Crystal record: Mg5CdZn4Sn2 (I4/mmm)

This crystal was derived from Mg3Zn2Sn (P4/mmm) by replacing 16.7% of the Mg by Cd in an ordered pattern.

We optimised the atoms and lattice with plane-wave r2SCAN, keeping the symmetry. For comparison we relaxed it with the hybrid HISS and the machine-learned potential PET-OMAD-S.

Computing times, on virtual CPUs of a shared Intel Xeon server
Method | k-points | One run
r2SCAN | 7×7×7 | 2.8 min on 1 CPU
r2SCAN+rVV10 | 7×7×7 | 93 s on 1 CPU
HISS | 7×7×7 | 2.8 min on 16 CPUs
PET-OMAD-S | n/a | under 1 s on 1 CPU
One run is the wall time to compute the 12-atom cell from scratch, at fixed geometry with those k-points, plus any analysis of its bands, orbitals and charges, which differs between methods.

HISS tends to make a metal's bands too wide and its moments too large, so a GGA is often nearer to measurement. HISS is a doubly range-separated hybrid on PBE, with exact exchange only at middle range. The density of states is a broadened average over interpolated bands, and can be 20% or more from the value at the Fermi level itself.

Property | Method and value
Formation energy (eV/atom) | r2SCAN gives −0.025, PET-OMAD-S gives −0.076
Volume per atom (Å³) | r2SCAN gives 19.56, HISS gives 19.91, PET-OMAD-S gives 19.21
Bulk modulus (GPa) | PET-OMAD-S gives 52
Density of states within 0.4 eV of E_F (states/eV per atom) | r2SCAN gives 0.35, HISS gives 0.30

It has no band gap in r2SCAN. It has none in HISS either.

At 0 K, PET-OMAD-S finds it unstable, with imaginary vibration in a supercell of 48 atoms (down to 50i cm⁻¹).

The crystal is tetragonal (I4/mmm). Its primitive cell in fractional coordinates:
a, b, c = 4.372, 4.372, 12.658 Å; α, β, γ = 99.95°, 99.95°, 90°
Cd 0 0 0
Mg 0.5 0.5 0
Mg 0.1519 0.1519 0.3038
Mg 0.6506 0.6506 0.3013
Mg 0.3494 0.3494 0.6987
Mg 0.8481 0.8481 0.6962
Zn 0.0773 0.5773 0.1546
Zn 0.5773 0.0773 0.1546
Zn 0.4227 0.9227 0.8454
Zn 0.9227 0.4227 0.8454
Sn 0.25 0.75 0.5
Sn 0.75 0.25 0.5